Relaxed structures: Ba3HfTi2O9

In Ba3HfTi2O9, every Ti atom was replaced by Zr, Sn or Pb. Each began in the structure of Ba3HfTi2O9, and the atoms and the lattice relaxed within its symmetry.

Ba3HfTi2O9 (Amm2), unstable to distortion according to a learned potential, relaxed in PBEsol (VASP):
{"group": "Amm2", "cell": {"a": 4.058, "b": 17.125, "c": 5.711}, "sites": [["Ba", "2b", 0.5, 0, 0.8088], ["Ba", "4e", 0.5, 0.1702, 0.3058], ["Hf", "2a", 0, 0, 0.3056], ["O", "2b", 0.5, 0, 0.3143], ["O", "4d", 0, 0.0861, 0.5691], ["O", "4d", 0, 0.0862, 0.0537], ["O", "4d", 0, 0.2492, 0.5642], ["O", "4e", 0.5, 0.1682, 0.8104], ["Ti", "4d", 0, 0.1674, 0.8024]]}

Ba3HfSn2O9 (Cmmm), relaxed in PBEsol (VASP):
{"group": "Cmmm", "cell": {"a": 5.847, "b": 17.541, "c": 4.153}, "sites": [["Ba", "2c", 0, 0.5, 0.5], ["Ba", "4j", 0, 0.1679, 0.5], ["Hf", "2a", 0, 0, 0], ["O", "2d", 0, 0, 0.5], ["O", "4e", 0.25, 0.25, 0], ["O", "4j", 0, 0.3337, 0.5], ["O", "8p", 0.2499, 0.0832, 0], ["Sn", "4i", 0, 0.3338, 0]]}

Ba3HfSn2O9 (Cmmm), held on the lattice of Ba3HfTi2O9, relaxed in PBEsol (VASP):
{"group": "Cmmm", "cell": {"a": 5.711, "b": 17.125, "c": 4.058}, "sites": [["Ba", "2c", 0, 0.5, 0.5], ["Ba", "4j", 0, 0.1675, 0.5], ["Hf", "2a", 0, 0, 0], ["O", "2d", 0, 0, 0.5], ["O", "4e", 0.25, 0.25, 0], ["O", "4j", 0, 0.3334, 0.5], ["O", "8p", 0.2496, 0.4165, 0], ["Sn", "4i", 0, 0.3334, 0]]}
